Relaxed structures: SnSi7C4Ge4

Biaxial strain was applied to SnSi7C4Ge4 in the (0001) plane. Positive strain is tensile. Indices refer to the conventional cell of the ordered crystal (P3m1). The atoms and the rest of the lattice relaxed, so that the only stress is the imposed one.

SnSi7C4Ge4 (P3m1), -1.6% biaxial strain in the (0001) plane, relaxed in PBEsol (VASP):
{"group": "P3m1", "cell": {"a": 3.473, "c": 23.957}, "sites": [["C", "1a", 0, 0, 0.1145], ["C", "1b", "1/3", "2/3", 0.3183], ["C", "1c", "2/3", "1/3", 0.2162], ["C", "1c", "2/3", "1/3", 0.8488], ["Ge", "1a", 0, 0, 0.5827], ["Ge", "1b", "1/3", "2/3", 0.7251], ["Ge", "1b", "1/3", "2/3", 0.9908], ["Ge", "1c", "2/3", "1/3", 0.4394], ["Si", "1a", 0, 0, 0.0357], ["Si", "1a", 0, 0, 0.4846], ["Si", "1b", "1/3", "2/3", 0.2386], ["Si", "1b", "1/3", "2/3", 0.6274], ["Si", "1c", "2/3", "1/3", 0.1375], ["Si", "1c", "2/3", "1/3", 0.3397], ["Si", "1c", "2/3", "1/3", 0.7706], ["Sn", "1b", "1/3", "2/3", 0.8821]]}

SnSi7C4Ge4 (P3m1), -0.8% biaxial strain in the (0001) plane, relaxed in PBEsol (VASP):
{"group": "P3m1", "cell": {"a": 3.501, "c": 23.822}, "sites": [["C", "1a", 0, 0, 0.1143], ["C", "1b", "1/3", "2/3", 0.3189], ["C", "1c", "2/3", "1/3", 0.2165], ["C", "1c", "2/3", "1/3", 0.8485], ["Ge", "1a", 0, 0, 0.5833], ["Ge", "1b", "1/3", "2/3", 0.7252], ["Ge", "1b", "1/3", "2/3", 0.9908], ["Ge", "1c", "2/3", "1/3", 0.4405], ["Si", "1a", 0, 0, 0.0351], ["Si", "1a", 0, 0, 0.4845], ["Si", "1b", "1/3", "2/3", 0.2389], ["Si", "1b", "1/3", "2/3", 0.6267], ["Si", "1c", "2/3", "1/3", 0.1374], ["Si", "1c", "2/3", "1/3", 0.3403], ["Si", "1c", "2/3", "1/3", 0.7697], ["Sn", "1b", "1/3", "2/3", 0.8815]]}

SnSi7C4Ge4 (P3m1), +0.8% biaxial strain in the (0001) plane, relaxed in PBEsol (VASP):
{"group": "P3m1", "cell": {"a": 3.558, "c": 23.618}, "sites": [["C", "1a", 0, 0, 0.1139], ["C", "1b", "1/3", "2/3", 0.3198], ["C", "1c", "2/3", "1/3", 0.2168], ["C", "1c", "2/3", "1/3", 0.8485], ["Ge", "1a", 0, 0, 0.584], ["Ge", "1b", "1/3", "2/3", 0.7256], ["Ge", "1b", "1/3", "2/3", 0.9911], ["Ge", "1c", "2/3", "1/3", 0.4418], ["Si", "1a", 0, 0, 0.0339], ["Si", "1a", 0, 0, 0.484], ["Si", "1b", "1/3", "2/3", 0.2392], ["Si", "1b", "1/3", "2/3", 0.626], ["Si", "1c", "2/3", "1/3", 0.1372], ["Si", "1c", "2/3", "1/3", 0.3408], ["Si", "1c", "2/3", "1/3", 0.7687], ["Sn", "1b", "1/3", "2/3", 0.8809]]}

SnSi7C4Ge4 (P3m1), +1.6% biaxial strain in the (0001) plane, relaxed in PBEsol (VASP):
{"group": "P3m1", "cell": {"a": 3.586, "c": 23.552}, "sites": [["C", "1a", 0, 0, 0.1138], ["C", "1b", "1/3", "2/3", 0.32], ["C", "1c", "2/3", "1/3", 0.217], ["C", "1c", "2/3", "1/3", 0.8485], ["Ge", "1a", 0, 0, 0.5842], ["Ge", "1b", "1/3", "2/3", 0.7257], ["Ge", "1b", "1/3", "2/3", 0.9912], ["Ge", "1c", "2/3", "1/3", 0.4422], ["Si", "1a", 0, 0, 0.0335], ["Si", "1a", 0, 0, 0.4838], ["Si", "1b", "1/3", "2/3", 0.2393], ["Si", "1b", "1/3", "2/3", 0.6257], ["Si", "1c", "2/3", "1/3", 0.1372], ["Si", "1c", "2/3", "1/3", 0.3409], ["Si", "1c", "2/3", "1/3", 0.7683], ["Sn", "1b", "1/3", "2/3", 0.8806]]}

SnSi7C4Ge4 (P3m1), +1.6% biaxial strain in the (0001) plane, other dimensions held, relaxed in PBEsol (VASP):
{"group": "P3m1", "cell": {"a": 3.586, "c": 23.705}, "sites": [["C", "1a", 0, 0, 0.1136], ["C", "1b", "1/3", "2/3", 0.3198], ["C", "1c", "2/3", "1/3", 0.2167], ["C", "1c", "2/3", "1/3", 0.8484], ["Ge", "1a", 0, 0, 0.5842], ["Ge", "1b", "1/3", "2/3", 0.7257], ["Ge", "1b", "1/3", "2/3", 0.9912], ["Ge", "1c", "2/3", "1/3", 0.4422], ["Si", "1a", 0, 0, 0.0337], ["Si", "1a", 0, 0, 0.4839], ["Si", "1b", "1/3", "2/3", 0.2393], ["Si", "1b", "1/3", "2/3", 0.6258], ["Si", "1c", "2/3", "1/3", 0.1373], ["Si", "1c", "2/3", "1/3", 0.3409], ["Si", "1c", "2/3", "1/3", 0.7685], ["Sn", "1b", "1/3", "2/3", 0.8806]]}
